Magnetic moments of KYMnO4 (Pbcm)

The starting structure is that of NaYTiO4 (Pbcm), with Ti replaced by Mn, and Na replaced by K.

Method
VASP relaxed the atoms and the lattice in PBE+U, with PBE PAW potentials (O, K_sv, Mn_pv, Y_sv), a 520 eV cutoff, Gaussian smearing of 0.05 eV, U = 3.9 eV on Mn d and 2×4×4 k-points along the computed cell's own vectors. r2SCAN was run once at that geometry, with no U, from the same starting spins. The spins are collinear and spin–orbit coupling is left out, so no moment has an orbital part. An atom's moment is the part within a sphere round it, so the atoms' moments needn't add up to the cell's. In a test, such moments on V to Ni lay typically 0.2 to 0.4 μB from measured ordered moments. In a test, a search of spin orders like the one below ended with antiparallel spins for three in four known antiferromagnets, and with parallel ones for seven in eight ferromagnets.

Computing times, on virtual CPUs of a shared Intel Xeon server
Method | k-points | Work | Runs | Total CPU time
PBE+U (VASP) | 2×4×4 | 1 cell of 28 atoms, relaxed | 5 | 4.8 h
r2SCAN (VASP) | 2×4×4 | 1 cell of 28 atoms, fixed geometry | 1 | 1.8 h
A total includes any relaxation, mostly from another method's geometry, and further runs for band edges, spin states, other properties or references, whose cells and meshes can differ.

In a metal, r2SCAN tends to overstate moments. The PBE+U formation energy is against the pure elements, each relaxed by the same method but with no U on Mn. It includes the fitted corrections of Wang et al. (2021) that the Materials Project uses: −0.687 eV for each O and −1.668 eV for each Mn. In a test on known compounds, such values lay typically 0.05 eV per atom from measured enthalpies, and over 0.18 in one case of ten. It doesn't show whether the crystal is stable against other compounds.

Results
Property | Method and value
Net spin moment of the 28-atom cell | PBE+U gives 12.00 μB, r2SCAN gives 12.00 μB
Formation energy | PBE+U gives −2.616 eV/atom
Volume | PBE+U gives 13.29 Å³ per atom

In PBE+U the state given has parallel spins, and no gap or one of under 0.1 eV. Its spins started with sizes of 5 μB on Mn. The crystal was first relaxed from a start with parallel spins, and two other patterns of signs were then tried at that geometry. The first state is the one given. The nearest other had antiparallel spins that cancel, and lay within 1 meV per atom of Mn of it, above or below. So small a difference leaves the true order open. The relaxation kept the symmetry of the atoms and their starting spins. Any distortions of under 0.02 Å were then averaged out.

Structure
The crystal is orthorhombic (Pbcm). Its 28-atom cell in fractional coordinates:
a, b, c = 12.745, 5.445, 5.365 Å; α, β, γ = 90°, 90°, 90°
O 0.6231 0.5283 0.25
O 0.3769 0.4717 0.75
O 0.3769 0.0283 0.25
O 0.6231 0.9717 0.75
O 0.9351 0.4434 0.25
O 0.0649 0.5566 0.75
O 0.0649 0.9434 0.25
O 0.9351 0.0566 0.75
O 0.224 0.75 0.5
O 0.776 0.25 0
O 0.776 0.25 0.5
O 0.224 0.75 0
O 0.7991 0.75 0
O 0.2009 0.25 0.5
O 0.2009 0.25 0
O 0.7991 0.75 0.5
K 0.403 0.9825 0.75
K 0.597 0.4825 0.75
K 0.597 0.0175 0.25
K 0.403 0.5175 0.25
Mn 0.2389 0.0057 0.25
Mn 0.2389 0.4943 0.75
Mn 0.7611 0.5057 0.25
Mn 0.7611 0.9943 0.75
Y 0.1038 0.9741 0.75
Y 0.8962 0.4741 0.75
Y 0.1038 0.5259 0.25
Y 0.8962 0.0259 0.25

Spin moments in μB, in the same order of atoms:
PBE+U: 0.01 0.01 0.01 0.01 −0.03 −0.03 −0.03 −0.03 −0.05 −0.05 −0.05 −0.05 −0.07 −0.07 −0.07 −0.07 0.00 0.00 0.00 0.00 3.07 3.07 3.07 3.07 0.01 0.01 0.01 0.01
r2SCAN: 0.15 0.15 0.15 0.15 −0.02 −0.02 −0.02 −0.02 0.01 0.01 0.01 0.01 −0.01 −0.01 −0.01 −0.01 0.00 0.00 0.00 0.00 2.76 2.76 2.76 2.76 0.01 0.01 0.01 0.01